Relaxed structures: Ti15VMo8Co8

A second V atom was put on Ti sites at different distances from the first, in V-doped Ti2MoCo. All runs used one cell of 32 atoms, in which the atoms and the lattice relaxed.

Ti15VMo8Co8 (F-43m), relaxed in r2SCAN:
{"group": "F-43m", "cell": {"a": 12.164}, "sites": [["Co", "16e", 0.1242, 0.1242, 0.8758], ["Co", "16e", 0.126, 0.126, 0.374], ["Mo", "16e", 0.1225, 0.1225, 0.1225], ["Mo", "16e", 0.1249, 0.1249, 0.6249], ["Ti", "4b", 0, 0, 0.5], ["Ti", "4c", 0.25, 0.25, 0.25], ["Ti", "4d", 0.25, 0.25, 0.75], ["Ti", "24f", 0, 0, 0.2494], ["Ti", "24g", 0.0002, 0.25, 0.75], ["V", "4a", 0, 0, 0]]}

Ti15VMo8Co8 (F-43m), relaxed in PBEsol:
{"group": "F-43m", "cell": {"a": 12.072}, "sites": [["Co", "16e", 0.1243, 0.1243, 0.8757], ["Co", "16e", 0.1259, 0.1259, 0.3741], ["Mo", "16e", 0.1228, 0.1228, 0.1228], ["Mo", "16e", 0.1248, 0.1248, 0.6248], ["Ti", "4b", 0, 0, 0.5], ["Ti", "4c", 0.25, 0.25, 0.25], ["Ti", "4d", 0.25, 0.25, 0.75], ["Ti", "24f", 0, 0, 0.2493], ["Ti", "24g", 0.0002, 0.25, 0.75], ["V", "4a", 0, 0, 0]]}

Ti7VMo4Co4 (Immm), close pair, relaxed in r2SCAN:
{"group": "Immm", "cell": {"a": 8.585, "b": 8.586, "c": 12.138}, "sites": [["Co", "4g", 0, 0.2538, 0], ["Co", "4h", 0, 0.247, 0.5], ["Co", "8m", 0.2496, 0.5, 0.2481], ["Mo", "4e", 0.2496, 0, 0], ["Mo", "4f", 0.241, 0, 0.5], ["Mo", "8l", 0, 0.245, 0.2523], ["Ti", "4i", 0, 0, 0.1257], ["Ti", "4j", 0, 0.5, 0.1252], ["Ti", "4j", 0, 0.5, 0.3752], ["Ti", "16o", 0.2492, 0.2496, 0.375], ["V", "4i", 0, 0, 0.3758]]}

Ti7VMo4Co4 (Immm), close pair, relaxed in PBEsol:
{"group": "Immm", "cell": {"a": 8.52, "b": 8.52, "c": 12.046}, "sites": [["Co", "4e", 0.2473, 0.5, 0.5], ["Co", "4f", 0.2466, 0, 0.5], ["Co", "8l", 0, 0.2496, 0.2517], ["Mo", "4g", 0, 0.2505, 0], ["Mo", "4h", 0, 0.2581, 0.5], ["Mo", "8m", 0.2454, 0.5, 0.2521], ["Ti", "4i", 0, 0, 0.1247], ["Ti", "4i", 0, 0, 0.3748], ["Ti", "4j", 0, 0.5, 0.1257], ["Ti", "16o", 0.2496, 0.2509, 0.375], ["V", "4j", 0, 0.5, 0.3759]]}

Ti7VMo4Co4 (Amm2), middle pair, relaxed in r2SCAN:
{"group": "Amm2", "cell": {"a": 4.291, "b": 8.583, "c": 12.142}, "sites": [["Co", "2a", 0, 0, 0.2482], ["Co", "2a", 0, 0, 0.7515], ["Co", "4e", 0.5, 0.2463, 0.0001], ["Mo", "2a", 0, 0, 0.4998], ["Mo", "2a", 0, 0, 0.9957], ["Mo", "4e", 0.5, 0.2454, 0.7525], ["Ti", "2b", 0.5, 0, 0.1244], ["Ti", "2b", 0.5, 0, 0.3752], ["Ti", "2b", 0.5, 0, 0.6256], ["Ti", "4d", 0, 0.2488, 0.875], ["Ti", "4d", 0, 0.2497, 0.6249], ["V", "2b", 0.5, 0, 0.8746]]}

Ti7VMo4Co4 (Amm2), middle pair, relaxed in PBEsol:
{"group": "Amm2", "cell": {"a": 4.259, "b": 8.518, "c": 12.05}, "sites": [["Co", "2a", 0, 0, 0.2484], ["Co", "2a", 0, 0, 0.7513], ["Co", "4e", 0.5, 0.2467, 0.0001], ["Mo", "2a", 0, 0, 0.4997], ["Mo", "2a", 0, 0, 0.9961], ["Mo", "4e", 0.5, 0.2459, 0.7522], ["Ti", "2b", 0.5, 0, 0.1243], ["Ti", "2b", 0.5, 0, 0.3753], ["Ti", "2b", 0.5, 0, 0.6257], ["Ti", "4d", 0, 0.2486, 0.875], ["Ti", "4d", 0, 0.2496, 0.6249], ["V", "2b", 0.5, 0, 0.8746]]}

Ti7VMo4Co4 (Fd-3m), far pair, relaxed in r2SCAN:
{"group": "Fd-3m", "origin": 2, "cell": {"a": 12.138}, "sites": [["Co", "32e", 0.002, 0.002, 0.248], ["Mo", "16c", 0, 0, 0], ["Mo", "16d", 0, 0, 0.5], ["Ti", "8b", 0.125, 0.125, 0.625], ["Ti", "48f", 0.1245, 0.375, 0.375], ["V", "8a", 0.125, 0.125, 0.125]]}

Ti7VMo4Co4 (Fd-3m), far pair, relaxed in PBEsol:
{"group": "Fd-3m", "origin": 2, "cell": {"a": 12.047}, "sites": [["Co", "32e", 0.0018, 0.0018, 0.2482], ["Mo", "16c", 0, 0, 0], ["Mo", "16d", 0, 0, 0.5], ["Ti", "8b", 0.125, 0.125, 0.625], ["Ti", "48f", 0.1245, 0.375, 0.375], ["V", "8a", 0.125, 0.125, 0.125]]}
